Computed properties of Fe2CoNi (Cmmm)

The starting structure is that of Ni (Fm-3m), with 1/2 of the Ni replaced by Fe and 1/4 of the Ni replaced by Co in one ordered arrangement.

Structure relaxed by PBEsol in the program Quantum ESPRESSO. Relaxed separately: the machine-learned potential MACE-MPA-0 and PBE (VASP).

Computing times, on virtual CPUs of a shared server
Method | k-points | One run
PBEsol (Quantum ESPRESSO) | 9×9×15 | 2.2 min on 8 CPUs
PBE (VASP) | 9×9×15 | not given
TPSS (VASP) | 9×9×15 | not given
MACE-MPA-0 | n/a | under 1 s on 1 CPU
One run is the wall time to compute the 4-atom cell from scratch, at fixed geometry with those k-points, plus any analysis of its bands, orbitals and charges, which differs between methods.

The density of states is a broadened average over interpolated bands, and can be 20% or more from the value at the Fermi level itself. The Fermi velocity is from interpolated bands, which at times puts it 10 to 20% too low. Bulk Fe2CoNi was computed with parallel spins. At its relaxed geometry under PBEsol, one antiparallel start ends about 65 meV per magnetic atom higher, and no other order was tried.

The crystal is orthorhombic (Cmmm). Its primitive cell in extended XYZ format, in Å:
4
Lattice="2.5058 -3.4681 0 2.5058 3.4681 0 0 0 2.4884" pbc="T T T"
Fe 1.253 1.734 1.244
Fe 1.253 -1.734 1.244
Co 2.506 0 0
Ni 0 0 0

Formation energy (eV/atom): PBEsol gives −0.002, MACE-MPA-0 gives 0.001, PBE gives −0.008
Spin moment per atom (μB): PBEsol gives 1.83, PBE gives 1.84
Volume per atom (Å³): PBEsol gives 10.81, MACE-MPA-0 gives 11.46, PBE gives 11.33
Bulk modulus (GPa): MACE-MPA-0 gives 152
Density of states at E_F (states/eV per atom): PBEsol gives 0.86, PBE gives 0.91
Mean Fermi velocity (10⁵ m/s): PBEsol gives 3.0, PBE gives 2.9

It has no band gap in PBEsol, and the states at the Fermi level are mainly Fe d and Co d. In VASP, PBEsol gives a density of states at E_F of 0.96 states/eV per atom.

At 0 K, MACE-MPA-0 finds no imaginary vibration in a supercell of 64 atoms.